Cubic Cr12Pd3Rh from first principles

Cr12Pd3Rh was derived from Cr3Rh (Pm-3n) by replacing 75% of the Rh by Pd in an ordered pattern.

Method
r2SCAN: meta-GGA DFT (VASP), gave the structure
PBEsol: plane-wave DFT (VASP), relaxed for itself
PET-OMat-S: machine-learned potential, relaxed for itself
MS1: meta-GGA DFT (VASP), relaxed for itself

Computing times, on virtual CPUs of a shared Intel Xeon server
Method | k-points | One run
r2SCAN (VASP) | 7×7×7 | not given
r2SCAN (GPAW) | 7×7×7 | 7.3 min on 8 CPUs
PBEsol (VASP) | 7×7×7 | not given
revTPSS (VASP) | 7×7×7 | not given
MS1 (VASP) | 7×7×7 | not given
PET-OMat-S | n/a | under 1 s on 1 CPU
One run is the wall time to compute the 16-atom cell from scratch, at fixed geometry with those k-points, plus any analysis of its bands, orbitals and charges, which differs between methods.

The properties listed below are for a state with no moment on Cr. MS1 is a meta-GGA “made simple”, with one fitted parameter. The density of states is a broadened average over interpolated bands, and can be 20% or more from the value at the Fermi level itself.

Properties
Property | Method and value
Formation energy (eV/atom) | r2SCAN gives 0.434, PBEsol gives 0.166, PET-OMat-S gives 0.192, MS1 gives 0.372
Volume per atom (Å³) | r2SCAN gives 12.29, PBEsol gives 12.09, PET-OMat-S gives 12.56, MS1 gives 12.11
Bulk modulus (GPa) | PET-OMat-S gives 119
Density of states within 0.4 eV of E_F (states/eV per atom) | r2SCAN gives 1.25, PBEsol gives 1.38, MS1 gives 1.28

It has no band gap in r2SCAN, and the states at the Fermi level are mainly Cr d.

Stability
At 0 K, PET-OMat-S finds no imaginary vibration at the zone centre. In r2SCAN it is unstable against its elements.

Structure
The crystal is cubic (Fm-3). Its primitive cell in fractional coordinates:
a, b, c = 6.528, 6.528, 6.528 Å; α, β, γ = 60°, 90°, 60°
Cr 0.3846 0.9975 0.1179
Cr 0.8821 0.0025 0.6154
Cr 0.6179 0.9975 0.8846
Cr 0.1154 0.0025 0.3821
Cr 0.8821 0.7334 0.3821
Cr 0.3846 0.7334 0.8846
Cr 0.1154 0.2666 0.6154
Cr 0.6179 0.2666 0.1179
Cr 0.1154 0.5 0.1179
Cr 0.6179 0.5 0.6154
Cr 0.8821 0.5 0.8846
Cr 0.3846 0.5 0.3821
Pd 0 0 0
Pd 0.5 0 0.5
Pd 0.25 0.5 0.75
Rh 0.75 0.5 0.25